Relaxed structures: InAlN2

Biaxial strain was applied to InAlN2 in the (0001) plane. Positive strain is tensile. Indices refer to the conventional cell of the ordered crystal (P3m1). The atoms and the rest of the lattice relaxed, so that the only stress is the imposed one.

InAlN2 (P3m1), relaxed in r2SCAN+D3(BJ) (our DFT code):
{"group": "P3m1", "cell": {"a": 3.297, "c": 5.44}, "sites": [["Al", "1a", 0, 0, 0.5048], ["In", "1c", "2/3", "1/3", 0.0049], ["N", "1a", 0, 0, 0.8457], ["N", "1c", "2/3", "1/3", 0.4046]]}

InAlN2 (P3m1), relaxed in PBEsol (SIESTA):
{"group": "P3m1", "cell": {"a": 3.319, "c": 5.47}, "sites": [["Al", "1a", 0, 0, 0.5037], ["In", "1c", "2/3", "1/3", 0.0051], ["N", "1a", 0, 0, 0.8464], ["N", "1c", "2/3", "1/3", 0.4047]]}

InAlN2 (P3m1), +0.5% biaxial strain in the (0001) plane, relaxed in PBE (our DFT code):
{"group": "P3m1", "cell": {"a": 3.353, "c": 5.484}, "sites": [["Al", "1a", 0, 0, 0.5044], ["In", "1c", "2/3", "1/3", 0.0035], ["N", "1a", 0, 0, 0.8467], ["N", "1c", "2/3", "1/3", 0.4054]]}

InAlN2 (P3m1), +0.5% biaxial strain in the (0001) plane, relaxed in r2SCAN+D3(BJ) (our DFT code):
{"group": "P3m1", "cell": {"a": 3.313, "c": 5.425}, "sites": [["Al", "1a", 0, 0, 0.5045], ["In", "1c", "2/3", "1/3", 0.0038], ["N", "1a", 0, 0, 0.8466], ["N", "1c", "2/3", "1/3", 0.4051]]}

InAlN2 (P3m1), +0.5% biaxial strain in the (0001) plane, relaxed in PBEsol (SIESTA):
{"group": "P3m1", "cell": {"a": 3.335, "c": 5.453}, "sites": [["Al", "1a", 0, 0, 0.5033], ["In", "1c", "2/3", "1/3", 0.004], ["N", "1a", 0, 0, 0.8474], ["N", "1c", "2/3", "1/3", 0.4053]]}

InAlN2 (P3m1), +1% biaxial strain in the (0001) plane, relaxed in PBE (our DFT code):
{"group": "P3m1", "cell": {"a": 3.37, "c": 5.469}, "sites": [["Al", "1a", 0, 0, 0.5041], ["In", "1c", "2/3", "1/3", 0.0025], ["N", "1a", 0, 0, 0.8476], ["N", "1c", "2/3", "1/3", 0.4058]]}

InAlN2 (P3m1), +1% biaxial strain in the (0001) plane, relaxed in r2SCAN+D3(BJ) (our DFT code):
{"group": "P3m1", "cell": {"a": 3.33, "c": 5.409}, "sites": [["Al", "1a", 0, 0, 0.5042], ["In", "1c", "2/3", "1/3", 0.0028], ["N", "1a", 0, 0, 0.8475], ["N", "1c", "2/3", "1/3", 0.4055]]}

InAlN2 (P3m1), +1% biaxial strain in the (0001) plane, relaxed in PBEsol (SIESTA):
{"group": "P3m1", "cell": {"a": 3.352, "c": 5.437}, "sites": [["Al", "1a", 0, 0, 0.5029], ["In", "1c", "2/3", "1/3", 0.0029], ["N", "1a", 0, 0, 0.8484], ["N", "1c", "2/3", "1/3", 0.4058]]}

InAlN2 (P3m1), +1.5% biaxial strain in the (0001) plane, relaxed in PBE (our DFT code):
{"group": "P3m1", "cell": {"a": 3.386, "c": 5.454}, "sites": [["Al", "1a", 0, 0, 0.5038], ["In", "1c", "2/3", "1/3", 0.0015], ["N", "1a", 0, 0, 0.8484], ["N", "1c", "2/3", "1/3", 0.4062]]}

InAlN2 (P3m1), +1.5% biaxial strain in the (0001) plane, relaxed in r2SCAN+D3(BJ) (our DFT code):
{"group": "P3m1", "cell": {"a": 3.346, "c": 5.393}, "sites": [["Al", "1a", 0, 0, 0.5039], ["In", "1c", "2/3", "1/3", 0.0017], ["N", "1a", 0, 0, 0.8484], ["N", "1c", "2/3", "1/3", 0.406]]}

InAlN2 (P3m1), +1.5% biaxial strain in the (0001) plane, relaxed in PBEsol (SIESTA):
{"group": "P3m1", "cell": {"a": 3.368, "c": 5.42}, "sites": [["Al", "1a", 0, 0, 0.5026], ["In", "1c", "2/3", "1/3", 0.0017], ["N", "1a", 0, 0, 0.8494], ["N", "1c", "2/3", "1/3", 0.4063]]}

InAlN2 (P3m1), +1.5% biaxial strain in the (0001) plane, other dimensions held, relaxed in PBE (our DFT code):
{"group": "P3m1", "cell": {"a": 3.386, "c": 5.499}, "sites": [["Al", "1a", 0, 0, 0.5046], ["In", "1c", "2/3", "1/3", 0.0021], ["N", "1a", 0, 0, 0.8477], ["N", "1c", "2/3", "1/3", 0.4056]]}

InAlN2 (P3m1), +1.5% biaxial strain in the (0001) plane, other dimensions held, relaxed in r2SCAN+D3(BJ) (our DFT code):
{"group": "P3m1", "cell": {"a": 3.346, "c": 5.44}, "sites": [["Al", "1a", 0, 0, 0.5046], ["In", "1c", "2/3", "1/3", 0.0024], ["N", "1a", 0, 0, 0.8476], ["N", "1c", "2/3", "1/3", 0.4053]]}

InAlN2 (P3m1), +1.5% biaxial strain in the (0001) plane, other dimensions held, relaxed in PBEsol (SIESTA):
{"group": "P3m1", "cell": {"a": 3.368, "c": 5.469}, "sites": [["Al", "1a", 0, 0, 0.5034], ["In", "1c", "2/3", "1/3", 0.0026], ["N", "1a", 0, 0, 0.8485], ["N", "1c", "2/3", "1/3", 0.4055]]}
